Relaxed structures: HfZrNb2N4

In HfZrNb2N4, one Nb atom in 8 (site 1 of 2) was replaced by W or Bi. All runs used one cell of 32 atoms, in which the atoms and the lattice relaxed.

HfZrNb2N4 (P3m1), relaxed in HSE06:
{"group": "P3m1", "cell": {"a": 3.052, "c": 10.96}, "sites": [["Hf", "1c", "2/3", "1/3", 0.3775], ["N", "1b", "1/3", "2/3", 0.0009], ["N", "1b", "1/3", "2/3", 0.2466], ["N", "1b", "1/3", "2/3", 0.4972], ["N", "1b", "1/3", "2/3", 0.755], ["Nb", "1a", 0, 0, 0.1253], ["Nb", "1c", "2/3", "1/3", 0.8752], ["Zr", "1a", 0, 0, 0.6224]]}

HfZrNb2N4 (P3m1), relaxed in HISS:
{"group": "P3m1", "cell": {"a": 3.044, "c": 10.943}, "sites": [["Hf", "1c", "2/3", "1/3", 0.6224], ["N", "1b", "1/3", "2/3", 0.2453], ["N", "1b", "1/3", "2/3", 0.503], ["N", "1b", "1/3", "2/3", 0.753], ["N", "1b", "1/3", "2/3", 0.999], ["Nb", "1a", 0, 0, 0.8746], ["Nb", "1c", "2/3", "1/3", 0.1249], ["Zr", "1a", 0, 0, 0.3779]]}

W substituting for Nb (site 1 of 2) in HfZrNb2N4 (P3m1), 1 in 8, relaxed in r2SCAN:
{"group": "P3m1", "cell": {"a": 6.098, "c": 11.092}, "sites": [["Hf", "1a", 0, 0, 0.3768], ["Hf", "3d", 0.5001, 0.0003, 0.3767], ["N", "1b", "1/3", "2/3", 0.0008], ["N", "1b", "1/3", "2/3", 0.2465], ["N", "1b", "1/3", "2/3", 0.4962], ["N", "1b", "1/3", "2/3", 0.7565], ["N", "3d", 0.3261, 0.163, 0.9989], ["N", "3d", 0.3279, 0.1639, 0.7582], ["N", "3d", 0.3336, 0.1668, 0.4965], ["N", "3d", 0.3338, 0.1669, 0.2462], ["Nb", "1c", "2/3", "1/3", 0.1255], ["Nb", "3d", 0, 0.5, 0.8758], ["Nb", "3d", 0.1667, 0.3334, 0.1261], ["W", "1a", 0, 0, 0.8752], ["Zr", "1c", "2/3", "1/3", 0.6221], ["Zr", "3d", 0.1669, 0.3337, 0.6218]]}

W substituting for Nb (site 1 of 2) in HfZrNb2N4 (P3m1), 1 in 8, relaxed in PBEsol:
{"group": "P3m1", "cell": {"a": 6.069, "c": 10.977}, "sites": [["Hf", "1a", 0, 0, 0.3763], ["Hf", "3d", 0.5001, 0.0003, 0.3763], ["N", "1b", "1/3", "2/3", 0.0007], ["N", "1b", "1/3", "2/3", 0.2456], ["N", "1b", "1/3", "2/3", 0.4968], ["N", "1b", "1/3", "2/3", 0.7569], ["N", "3d", 0.3262, 0.1631, 0.999], ["N", "3d", 0.3279, 0.164, 0.7585], ["N", "3d", 0.3337, 0.1669, 0.4973], ["N", "3d", 0.334, 0.167, 0.2452], ["Nb", "1c", "2/3", "1/3", 0.1249], ["Nb", "3d", 0.0004, 0.5002, 0.876], ["Nb", "3d", 0.1667, 0.3334, 0.1257], ["W", "1a", 0, 0, 0.8752], ["Zr", "1c", "2/3", "1/3", 0.6229], ["Zr", "3d", 0.1668, 0.3337, 0.6223]]}

W substituting for Nb (site 1 of 2) in HfZrNb2N4 (P3m1), 1 in 8, relaxed in HSE06:
{"group": "P3m1", "cell": {"a": 6.072, "c": 11.021}, "sites": [["Hf", "1a", 0, 0, 0.3771], ["Hf", "3d", 0.5001, 0.0002, 0.377], ["N", "1b", "1/3", "2/3", 0.0006], ["N", "1b", "1/3", "2/3", 0.246], ["N", "1b", "1/3", "2/3", 0.4969], ["N", "1b", "1/3", "2/3", 0.7565], ["N", "3d", 0.3267, 0.1634, 0.9987], ["N", "3d", 0.3285, 0.1643, 0.7581], ["N", "3d", 0.3336, 0.1668, 0.4973], ["N", "3d", 0.3337, 0.1669, 0.2456], ["Nb", "1c", "2/3", "1/3", 0.1252], ["Nb", "3d", 0.1667, 0.3334, 0.1257], ["Nb", "3d", 0.5001, 0.0002, 0.8758], ["W", "1a", 0, 0, 0.8752], ["Zr", "1c", "2/3", "1/3", 0.6221], ["Zr", "3d", 0.1668, 0.3337, 0.6219]]}

Bi substituting for Nb (site 1 of 2) in HfZrNb2N4 (P3m1), 1 in 8, relaxed in r2SCAN:
{"group": "P3m1", "cell": {"a": 6.208, "c": 11.084}, "sites": [["Bi", "1a", 0, 0, 0.8756], ["Hf", "1a", 0, 0, 0.3761], ["Hf", "3d", 0.0005, 0.5002, 0.3773], ["N", "1b", "1/3", "2/3", 0.0021], ["N", "1b", "1/3", "2/3", 0.248], ["N", "1b", "1/3", "2/3", 0.4952], ["N", "1b", "1/3", "2/3", 0.754], ["N", "3d", 0.3298, 0.1649, 0.4948], ["N", "3d", 0.3309, 0.1654, 0.2492], ["N", "3d", 0.3572, 0.1786, 0.7457], ["N", "3d", 0.3621, 0.181, 0.0106], ["Nb", "1c", "2/3", "1/3", 0.1323], ["Nb", "3d", 0.1686, 0.3371, 0.1272], ["Nb", "3d", 0.5015, 0.0029, 0.8746], ["Zr", "1c", "2/3", "1/3", 0.6157], ["Zr", "3d", 0.167, 0.334, 0.6209]]}

Bi substituting for Nb (site 1 of 2) in HfZrNb2N4 (P3m1), 1 in 8, relaxed in PBEsol:
{"group": "P3m1", "cell": {"a": 6.173, "c": 10.984}, "sites": [["Bi", "1a", 0, 0, 0.8758], ["Hf", "1a", 0, 0, 0.3759], ["Hf", "3d", 0.0008, 0.5004, 0.3766], ["N", "1b", "1/3", "2/3", 0.0017], ["N", "1b", "1/3", "2/3", 0.2465], ["N", "1b", "1/3", "2/3", 0.4961], ["N", "1b", "1/3", "2/3", 0.755], ["N", "3d", 0.3299, 0.165, 0.2479], ["N", "3d", 0.33, 0.165, 0.4955], ["N", "3d", 0.3577, 0.1789, 0.7467], ["N", "3d", 0.3624, 0.1812, 0.0105], ["Nb", "1c", "2/3", "1/3", 0.1329], ["Nb", "3d", 0.1682, 0.3365, 0.1265], ["Nb", "3d", 0.5015, 0.0029, 0.8748], ["Zr", "1c", "2/3", "1/3", 0.616], ["Zr", "3d", 0.1671, 0.3342, 0.6217]]}

Bi substituting for Nb (site 1 of 2) in HfZrNb2N4 (P3m1), 1 in 8, relaxed in HSE06:
{"group": "P3m1", "cell": {"a": 6.184, "c": 11.007}, "sites": [["Bi", "1a", 0, 0, 0.876], ["Hf", "1a", 0, 0, 0.3761], ["Hf", "3d", 0.0005, 0.5002, 0.3776], ["N", "1b", "1/3", "2/3", 0.0017], ["N", "1b", "1/3", "2/3", 0.2472], ["N", "1b", "1/3", "2/3", 0.4962], ["N", "1b", "1/3", "2/3", 0.7539], ["N", "3d", 0.3294, 0.1647, 0.4957], ["N", "3d", 0.3314, 0.1657, 0.2487], ["N", "3d", 0.3575, 0.1788, 0.7458], ["N", "3d", 0.363, 0.1815, 0.0102], ["Nb", "1c", "2/3", "1/3", 0.1317], ["Nb", "3d", 0.1689, 0.3378, 0.1267], ["Nb", "3d", 0.5016, 0.0031, 0.8746], ["Zr", "1c", "2/3", "1/3", 0.6155], ["Zr", "3d", 0.167, 0.3339, 0.6214]]}

Bi substituting for Nb (site 1 of 2) in HfZrNb2N4 (P3m1), 1 in 8, relaxed in HISS:
{"group": "P3m1", "cell": {"a": 6.168, "c": 10.986}, "sites": [["Bi", "1a", 0, 0, 0.8759], ["Hf", "1a", 0, 0, 0.3761], ["Hf", "3d", 0.0003, 0.5002, 0.3778], ["N", "1b", "1/3", "2/3", 0.0017], ["N", "1b", "1/3", "2/3", 0.2476], ["N", "1b", "1/3", "2/3", 0.4961], ["N", "1b", "1/3", "2/3", 0.7536], ["N", "3d", 0.3293, 0.1647, 0.4956], ["N", "3d", 0.3319, 0.166, 0.2492], ["N", "3d", 0.3573, 0.1786, 0.7455], ["N", "3d", 0.3633, 0.1816, 0.0101], ["Nb", "1c", "2/3", "1/3", 0.1313], ["Nb", "3d", 0.1691, 0.3382, 0.1268], ["Nb", "3d", 0.5016, 0.0033, 0.8746], ["Zr", "1c", "2/3", "1/3", 0.6155], ["Zr", "3d", 0.1668, 0.3336, 0.6212]]}
